V3Ni5C2 (P4/mbm)

The starting structure is that of Ta3Ru5B2 (P4/mbm), with Ta replaced by V, Ru replaced by Ni, and B replaced by C.

VASP relaxed the atoms and the lattice in PBE, with PBE PAW potentials (C, V_pv, Ni_pv), a 520 eV cutoff, Gaussian smearing of 0.1 eV and 3×3×8 k-points along the computed cell's own vectors. The spins are collinear and spin–orbit coupling is left out, so no moment has an orbital part. An atom's moment is the part within a sphere round it, so the atoms' moments needn't add up to the cell's. In a test, such moments on V to Ni lay typically 0.2 to 0.4 μB from measured ordered moments. In a test, a search of spin orders like the one below ended with antiparallel spins for three in four known antiferromagnets, and with parallel ones for seven in eight ferromagnets.

Computing times, on virtual CPUs of a shared server
Method | k-points | Work | Runs | Total CPU time
PBE (VASP) | 3×3×8 | 1 cell of 20 atoms, relaxed | 8 | 7.2 h
A total includes any relaxation, mostly from another method's geometry, and further runs for band edges, spin states, other properties or references, whose cells and meshes can differ.

A machine-learned potential finds that the relaxed structure, once disturbed, distorts and gains about 240 meV per atom or more. The PBE formation energy is against the pure elements, each relaxed by the same method, and has no fitted corrections. In a test on known compounds, such values lay typically 0.05 eV per atom from measured enthalpies, and over 0.18 in one case of ten.

The crystal is tetragonal (P4/mbm). Its 20-atom cell in JSON:
{"lattice_angstrom": [[8.2344, 0.0, 0.0], [0.0, 8.2344, 0.0], [0.0, 0.0, 3.0295]], "species": ["C", "C", "C", "C", "V", "V", "V", "V", "V", "V", "Ni", "Ni", "Ni", "Ni", "Ni", "Ni", "Ni", "Ni", "Ni", "Ni"], "fractional": [[0.6254, 0.8746, 0.0], [0.3746, 0.1254, 0.0], [0.1254, 0.6254, 0.0], [0.8746, 0.3746, 0.0], [0.8168, 0.6832, 0.0], [0.1832, 0.3168, 0.0], [0.3168, 0.8168, 0.0], [0.6832, 0.1832, 0.0], [0.5, 0.5, 0.0], [0.0, 0.0, 0.0], [0.5605, 0.7159, 0.5], [0.4395, 0.2841, 0.5], [0.0605, 0.7841, 0.5], [0.9395, 0.2159, 0.5], [0.2841, 0.5605, 0.5], [0.7159, 0.4395, 0.5], [0.2159, 0.0605, 0.5], [0.7841, 0.9395, 0.5], [0.5, 0.0, 0.5], [0.0, 0.5, 0.5]]}

Spin moments in μB, in the same order of atoms:
PBE: −0.01 −0.01 −0.01 −0.01 0.73 0.73 0.73 0.73 0.10 0.10 0.18 0.18 0.18 0.18 0.18 0.18 0.18 0.18 0.12 0.12

Property | Method and value
Net spin moment of the 20-atom cell | PBE gives 5.08 μB
Formation energy | PBE gives 0.140 eV/atom
Volume | PBE gives 10.27 Å³ per atom

In PBE the state given has parallel spins, and no gap or one of under 0.1 eV. Its spins started with sizes of 2.5 μB on V and 1.5 μB on Ni. The crystal was first relaxed from a start with parallel spins, and two other patterns of signs were then tried at that geometry. The first state is the one given. The nearest other had antiparallel spins that don't cancel, with a net moment of 3.18 μB for this cell, and lay 9 meV per atom of V above it. So small a difference leaves the true order open. The relaxation kept the symmetry of the atoms and their starting spins. Any distortions of under 0.02 Å were then averaged out.

As the formation energy is positive, the crystal is unstable against its elements in this method.